Relaxed structures: ZnTe

In ZnTe, one Te atom in 18 was replaced by As, Br or Bi. All runs used one cell of 36 atoms, in which the atoms and the lattice relaxed.

As substituting for Te in ZnTe (P63mc), 1 in 18, relaxed in PBEsol (GPAW):
{"group": "R3m", "cell": {"a": 12.741, "c": 20.992}, "sites": [["As", "3a", 0, 0, 0.0136], ["Te", "3a", 0, 0, 0.347], ["Te", "3a", 0, 0, 0.6803], ["Te", "9b", 0.2193, 0.1097, 0.8477], ["Te", "9b", 0.2218, 0.1109, 0.1787], ["Te", "9b", 0.222, 0.4441, 0.1801], ["Te", "18c", 0.0028, 0.3346, 0.6806], ["Zn", "3a", 0, 0, 0.2225], ["Zn", "3a", 0, 0, 0.5556], ["Zn", "3a", 0, 0, 0.8995], ["Zn", "9b", 0.2043, 0.1021, 0.0527], ["Zn", "9b", 0.2217, 0.4433, 0.055], ["Zn", "9b", 0.222, 0.4439, 0.3898], ["Zn", "18c", 0.0001, 0.3342, 0.556]]}

Br substituting for Te in ZnTe (P63mc), 1 in 18, relaxed in PBEsol (GPAW):
{"group": "R3m", "cell": {"a": 12.879, "c": 20.993}, "sites": [["Br", "3a", 0, 0, 0.0138], ["Te", "3a", 0, 0, 0.3471], ["Te", "3a", 0, 0, 0.6819], ["Te", "9b", 0.2214, 0.1107, 0.5145], ["Te", "9b", 0.2214, 0.1107, 0.1798], ["Te", "9b", 0.2215, 0.4429, 0.515], ["Te", "18c", 0.0014, 0.3342, 0.0138], ["Zn", "3a", 0, 0, 0.2221], ["Zn", "3a", 0, 0, 0.5568], ["Zn", "3a", 0, 0, 0.8831], ["Zn", "9b", 0.2183, 0.4367, 0.7222], ["Zn", "9b", 0.221, 0.1105, 0.3896], ["Zn", "9b", 0.2221, 0.4443, 0.3891], ["Zn", "18c", 0.0006, 0.3349, 0.8886]]}

Bi substituting for Te in ZnTe (P63mc), 1 in 18, spin-polarized, relaxed in PBEsol (GPAW):
{"group": "R3m", "cell": {"a": 12.804, "c": 21.165}, "sites": [["Bi", "3a", 0, 0, 0.0125], ["Te", "3a", 0, 0, 0.347], ["Te", "3a", 0, 0, 0.6798], ["Te", "9b", 0.2216, 0.4431, 0.8482], ["Te", "9b", 0.222, 0.4441, 0.1801], ["Te", "9b", 0.2221, 0.4442, 0.512], ["Te", "18c", 0.0006, 0.3335, 0.6802], ["Zn", "3a", 0, 0, 0.2226], ["Zn", "3a", 0, 0, 0.5555], ["Zn", "3a", 0, 0, 0.8887], ["Zn", "9b", 0.2218, 0.4435, 0.3884], ["Zn", "9b", 0.2219, 0.111, 0.0576], ["Zn", "9b", 0.222, 0.444, 0.0557], ["Zn", "18c", 0.0013, 0.3337, 0.5561]]}
